Relaxed structures: NbAu2Zn3

Films of NbAu2Zn3 were cut with (110) or (101) faces. Each has the bulk's composition, and bare surfaces. Indices refer to the conventional cell of the ordered crystal (P4/mmm). On the tetragonal axes of the simpler crystal in which Nb and Au aren't told apart, (110) is of the type {110} and (101) is of the type {301}. The in-plane lattice was held at the bulk's, and all atoms relaxed.

The (110) surface of NbAu2Zn3 (P4/mmm), 8.1 Å film, relaxed in r2SCAN:
24
Lattice="11.4223 0 0 0 4.0654 0 0 0 19.0514" pbc="T T F"
Zn 5.711 0 6.337
Au 3.761 2.033 6.402
Au 7.661 2.033 6.402
Zn 2.048 0 6.565
Zn 9.375 0 6.565
Nb 0 2.033 6.682
Zn 5.711 2.033 8.216
Nb 0 0 8.497
Zn 2.048 2.033 8.548
Zn 9.375 2.033 8.548
Au 3.991 0 8.557
Au 7.431 0 8.557
Zn 2.048 0 10.504
Zn 9.375 0 10.504
Au 3.991 2.033 10.495
Au 7.431 2.033 10.495
Nb 0 2.033 10.555
Zn 5.711 0 10.836
Nb 0 0 12.369
Zn 2.048 2.033 12.486
Zn 9.375 2.033 12.486
Au 3.761 0 12.649
Au 7.661 0 12.649
Zn 5.711 2.033 12.714

The (110) surface of NbAu2Zn3 (P4/mmm), 8.1 Å film, relaxed in PBEsol:
24
Lattice="11.3644 0 0 0 4.0342 0 0 0 19.0514" pbc="T T F"
Zn 5.682 0 6.369
Au 3.767 2.017 6.453
Au 7.598 2.017 6.453
Zn 2.026 0 6.566
Zn 9.338 0 6.566
Nb 0 2.017 6.689
Zn 5.682 2.017 8.296
Nb 0 0 8.498
Zn 2.02 2.017 8.547
Zn 9.344 2.017 8.547
Au 3.941 0 8.557
Au 7.424 0 8.557
Zn 2.02 0 10.505
Zn 9.344 0 10.505
Au 3.941 2.017 10.494
Au 7.424 2.017 10.494
Nb 0 2.017 10.553
Zn 5.682 0 10.755
Nb 0 0 12.363
Zn 2.026 2.017 12.485
Zn 9.338 2.017 12.485
Au 3.767 0 12.599
Au 7.598 0 12.599
Zn 5.682 2.017 12.683
